Crystal record: SrCrMoO6 (Cm)

SrCrMoO6 was built from CaCr2O6 (C2/m) by replacing 50% of the Cr by Mo in an ordered pattern, then replacing Ca by Sr.

Method
PBEsol: plane-wave DFT (VASP), gave the structure
MACE-MPA-0: machine-learned potential, relaxed for itself

Computing times, on virtual CPUs of a shared Intel Xeon server
Method | k-points | One run
PBEsol (VASP) | 9×9×5 | not given
r2SCAN-L (VASP) | 9×9×5 | not given
HSE06 (VASP) | 5×5×3 | not given
MACE-MPA-0 | n/a | under 1 s on 1 CPU
PBEsol+DMFT (w2dynamics) | 10×10×6 | 48 min on 8 CPUs
One run is the wall time to compute the 9-atom cell from scratch, at fixed geometry with those k-points, plus any analysis of its bands, orbitals and charges, which differs between methods. DMFT's k-points and times are for primitive cells, which can have fewer atoms, and one run covers its bands and all the iterations of its loop.

PBEsol often misses the gap of magnetic compounds like this one. The density of states is a broadened average over interpolated bands, and can be 20% or more from the value at the Fermi level itself. The spins were started parallel, and another order may lie lower.

Properties
Property | PBEsol | MACE-MPA-0
Formation energy (eV/atom) | −2.228 | n/a
Spin moment per atom (μB) | 0.22 | n/a
Volume per atom (Å³) | 16.60 | 17.59
Bulk modulus (GPa) | n/a | 33
Density of states at E_F (states/eV per atom) | 0.41 | n/a

It has no band gap in PBEsol, and the states at the Fermi level are mainly Cr d, Mo d and O p. Dynamical mean-field theory (PBEsol+DMFT in w2dynamics; U = 5.7 eV and J = 0.7 eV on Cr d; U = 3.7 eV and J = 0.53 eV on Mo d; a static U of 8 eV on O p) describes the paramagnet at 600 K. Such results depend on U and J, and a gap is typically 0.6 eV off. The paramagnet is an insulator, whose states are 59% Mo and Cr d just below the gap and 75% just above. It has a gap of about 0.5 eV and unscreened d moments of up to 1.8 μB.

Stability
At 0 K, MACE-MPA-0 finds no imaginary vibration in a supercell of 72 atoms.

Structure
{"space_group": "Cm (No. 8)", "abc_angstrom": [11.19, 3.853, 7.115], "angles": [90, 103.06, 90], "sites": [["O", "2a", 0.895, 0, 0.2636], ["O", "2a", 0.112, 0, 0.7293], ["O", "2a", 0.7604, 0, 0.6138], ["O", "2a", 0.2496, 0, 0.4031], ["O", "2a", 0.6233, 0, 0.147], ["O", "2a", 0.3661, 0, 0.8602], ["Sr", "2a", 0.9918, 0, 0.9774], ["Mo", "2a", 0.7578, 0, 0.3358], ["Cr", "2a", 0.244, 0, 0.6698]]}